Relaxed structures: CaLaCo4

In CaLaCo4, one Ca atom in 4 was replaced by Sr or Ta. All runs used one cell of 24 atoms, in which the atoms and the lattice relaxed.

CaLaCo4 (F-43m), spin-polarized, relaxed in PBEsol (VASP):
{"group": "F-43m", "cell": {"a": 7.105}, "sites": [["Ca", "4a", 0, 0, 0], ["Co", "16e", 0.1249, 0.1249, 0.3751], ["La", "4d", 0.25, 0.25, 0.75]]}

CaLaCo4 (F-43m), spin-polarized, relaxed in LDA (our DFT code) (doubtful):
{"group": "F-43m", "cell": {"a": 6.999}, "sites": [["Ca", "4a", 0, 0, 0], ["Co", "16e", 0.1251, 0.1251, 0.3749], ["La", "4d", 0.25, 0.25, 0.75]]}

CaLaCo4 (F-43m), spin-polarized, relaxed in HSE06 (our DFT code) (doubtful):
{"group": "F-43m", "cell": {"a": 7.682}, "sites": [["Ca", "4a", 0, 0, 0], ["Co", "16e", 0.1187, 0.1187, 0.3813], ["La", "4d", 0.25, 0.25, 0.75]]}

Sr substituting for Ca in CaLaCo4 (F-43m), 1 in 4, spin-polarized, relaxed in PBEsol (VASP):
{"group": "P-43m", "cell": {"a": 7.142}, "sites": [["Ca", "3c", 0, 0.5, 0.5], ["Co", "4e", 0.3751, 0.3751, 0.3751], ["Co", "12i", 0.1277, 0.1277, 0.3812], ["La", "4e", 0.2505, 0.2505, 0.7495], ["Sr", "1a", 0, 0, 0]]}

Sr substituting for Ca in CaLaCo4 (F-43m), 1 in 4, spin-polarized, relaxed in LDA (our DFT code) (doubtful):
{"group": "P-43m", "cell": {"a": 7.025}, "sites": [["Ca", "3c", 0, 0.5, 0.5], ["Co", "4e", 0.3753, 0.3753, 0.3753], ["Co", "12i", 0.128, 0.128, 0.3808], ["La", "4e", 0.2503, 0.2503, 0.7497], ["Sr", "1a", 0, 0, 0]]}

Sr substituting for Ca in CaLaCo4 (F-43m), 1 in 4, spin-polarized, relaxed in HSE06 (our DFT code) (doubtful):
{"group": "P-43m", "cell": {"a": 7.646}, "sites": [["Ca", "3c", 0, 0.5, 0.5], ["Co", "4e", 0.3766, 0.3766, 0.3766], ["Co", "12i", 0.1361, 0.1361, 0.3832], ["La", "4e", 0.2551, 0.2551, 0.7449], ["Sr", "1a", 0, 0, 0]]}

Ta substituting for Ca in CaLaCo4 (F-43m), 1 in 4, spin-polarized, relaxed in PBEsol (VASP):
{"group": "P-43m", "cell": {"a": 7.053}, "sites": [["Ca", "3c", 0, 0.5, 0.5], ["Co", "4e", 0.3723, 0.3723, 0.3723], ["Co", "12i", 0.1163, 0.1163, 0.3565], ["La", "4e", 0.2581, 0.2581, 0.7419], ["Ta", "1a", 0, 0, 0]]}

Ta substituting for Ca in CaLaCo4 (F-43m), 1 in 4, spin-polarized, relaxed in LDA (our DFT code) (doubtful):
{"group": "P-43m", "cell": {"a": 6.952}, "sites": [["Ca", "3c", 0, 0.5, 0.5], ["Co", "4e", 0.371, 0.371, 0.371], ["Co", "12i", 0.1165, 0.1165, 0.3572], ["La", "4e", 0.2601, 0.2601, 0.7399], ["Ta", "1a", 0, 0, 0]]}

Ta substituting for Ca in CaLaCo4 (F-43m), 1 in 4, spin-polarized, relaxed in HSE06 (our DFT code) (doubtful):
{"group": "P-43m", "cell": {"a": 7.594}, "sites": [["Ca", "3c", 0, 0.5, 0.5], ["Co", "4e", 0.3649, 0.3649, 0.3649], ["Co", "12i", 0.1188, 0.1188, 0.3588], ["La", "4e", 0.2544, 0.2544, 0.7456], ["Ta", "1a", 0, 0, 0]]}
